Sn4Ge4SeSTe6 (P-1)

Sn4Ge4SeSTe6 was modelled from Sn2Ge2SeTe3 (C2/m; itself made from GeTe by substitution) by replacing 50% of the Se by S in an ordered pattern.

VASP relaxed the cell in HSE06, with PBE PAW potentials (S, Ge_d, Se, Sn_d, Te_GW), a 500 eV cutoff, Gaussian smearing of 0.02 eV, 25% exact exchange screened at 0.2 1/Å, and energies, forces and stresses corrected to twice the k-points along each axis by r2SCAN's change. A copy was also relaxed with r2SCAN (VASP).

Computing times, on virtual CPUs of a shared Intel Xeon server
Method | k-points | One run
HSE06 (VASP) | 2×2×2 | 11 min on 16 CPUs
r2SCAN (VASP) | 4×3×3 | 5.5 min on 6 CPUs
HSE12 (VASP) | 2×2×2 | 6.4 min on 16 CPUs
One run is the wall time to compute the 16-atom cell from scratch, at fixed geometry with those k-points, plus any analysis of its bands, orbitals and charges, which differs between methods. Semilocal runs correct the energies, forces and stresses of HSE06 (VASP) for a coarse k-mesh, and a single run's time leaves them out.

A machine-learned potential finds that this structure, once disturbed, distorts and gains at least 19 meV per atom. Spin-orbit coupling is left out of the properties listed below, though the crystal holds Te. The formation energy's elemental references include the S8 molecule. The HSE06 k-mesh is coarse, which can put its gap about 0.05 eV off.

data_Sn4Ge4SeSTe6
_symmetry_space_group_name_H-M 'P-1'
_symmetry_Int_Tables_number 2
_cell_length_a 7.422
_cell_length_b 8.526
_cell_length_c 8.601
_cell_angle_alpha 60.34
_cell_angle_beta 89.88
_cell_angle_gamma 73.3
loop_
_atom_site_label
_atom_site_fract_x
_atom_site_fract_y
_atom_site_fract_z
Ge1 0.2587 0.7412 0.3853
Ge2 0.2554 0.2489 0.3779
S1 0 0 0
Se1 0 0.5 0
Sn1 0.2261 0.2423 0.8861
Sn2 0.7741 0.2406 0.1161
Te1 0 0.5 0.5
Te2 0 0 0.5
Te3 0.5071 0.4895 0.2677
Te4 0.497 0.0115 0.7293

Property | Method and value
Band gap (eV) | HSE06 gives 0.42, r2SCAN gives 0.28
Formation energy (eV/atom) | HSE06 gives −0.152, r2SCAN gives −0.141
Volume per atom (Å³) | HSE06 gives 27.91, r2SCAN gives 28.22

In HSE06 the valence edge is mainly Te p and Sn s; the conduction edge is mainly Sn p, Te s and Ge p. PBEsol in the program GPAW disagrees on the band gap, giving 0.00 eV.

At 0 K, the machine-learned potential SevenNet-0 finds it unstable, with imaginary vibration at the zone centre (down to 81i cm⁻¹).